Computed properties of CoNiHf3Si4 (Cm)

This crystal was modelled from Co2Hf3Si4 (C2/m) by replacing 50% of the Co by Pd in an ordered pattern, then replacing Pd by Ni.

How was it computed?
The geometry is from r2SCAN (500 eV cutoff) under symmetry constraints. Values from the hybrid HSE06, PBEsol and the machine-learned potential PET-OMat-S follow a separate relaxation.

Computing times, on virtual CPUs of a shared AMD EPYC server
Method | k-points | One run
r2SCAN | 9×9×5 | 3.9 min on 1 CPU
PBEsol | 9×9×5 | 2.5 min on 1 CPU
r2SCAN (second run) | 9×9×5 | 3.2 min on 1 CPU
HSE06 | 9×9×5 | 2.7 min on 8 CPUs
PET-OMat-S | n/a | under 1 s on 1 CPU
One run is the wall time to compute the 9-atom cell from scratch, at fixed geometry with those k-points, plus any analysis of its bands, orbitals and charges, which differs between methods.

The properties listed below are for a state with no moment on Co or Ni. HSE06 tends to make a metal's bands too wide and its moments too large, so a GGA is often nearer to measurement. The density of states is a broadened average over interpolated bands, and can be 20% or more from the value at the Fermi level itself.

What does the calculation predict?
Method | Formation energy (eV/atom) | Volume per atom (Å³) | Bulk modulus (GPa) | Density of states at E_F (states/eV per atom)
r2SCAN | −0.753 | 14.87 | n/a | 0.49
HSE06 | −0.743 | 14.89 | n/a | 0.31
PBEsol | −0.833 | 14.70 | n/a | 0.51
PET-OMat-S | −0.755 | 15.10 | 164 | n/a

It has no band gap in r2SCAN, and the states at the Fermi level are mainly Hf d and Co d. It has none in HSE06 either.

What is known of its stability?
At 0 K, PET-OMat-S finds no imaginary vibration at the zone centre.

Where are the atoms?
The crystal is monoclinic (Cm). Its primitive cell in POSCAR format:
CoNiHf3Si4
1.0
4.8446 -1.9472 -0.0222
4.8446 1.9472 -0.0222
-2.3484 0 7.1042
Si Ni Co Hf
4 1 1 3
Direct
0.089 0.089 0.4054
0.9112 0.9112 0.5891
0.2827 0.2827 0.9283
0.7167 0.7167 0.074
0.3194 0.3194 0.6484
0.6794 0.6794 0.3523
0.0021 0.0021 0.0046
0.3729 0.3729 0.3054
0.6265 0.6265 0.6924